Tetragonal AgAsO2 from first principles

This crystal was built from AgSbO2 (P4mm; itself made from SnO by substitution) by replacing Sb by As.

Method
VASP relaxed the cell in PBE+D3(BJ), with PBE PAW potentials (O, As, Ag), a 520 eV cutoff, Gaussian smearing of 0.1 eV.

Computing times, on virtual CPUs of a shared server
Method | k-points | One run
PBE+D3(BJ) (VASP) | 10×10×9 | 64 s on 1 CPU
One run is the wall time to compute the 4-atom cell from scratch, at fixed geometry with those k-points, plus any analysis of its bands, orbitals and charges, which differs between methods.

A machine-learned potential finds that this structure, once disturbed, distorts and gains at least 270 meV per atom. The density of states is a broadened average over interpolated bands, and can be 20% or more from the value at the Fermi level itself. The orbitals' densities at the program's own Fermi level add up to more than the PBE+D3(BJ) density of states. Two such values in three are over 10% too low, and some by half.

Structure
The crystal is tetragonal (P4mm). Its primitive cell in extended XYZ format, in Å:
4
Lattice="3.6284 0 0 0 3.6284 0 0 0 3.9735" pbc="T T T"
O 1.814 0 3.778
O 0 1.814 3.778
Ag 0 0 1.372
As 1.814 1.814 2.993

Properties
Method | Formation energy (eV/atom) | Volume per atom (Å³) | Density of states at E_F (states/eV per atom)
PBE+D3(BJ) | −0.439 | 13.08 | 0.11

It has no band gap in PBE+D3(BJ), and the states at the Fermi level are mainly O p.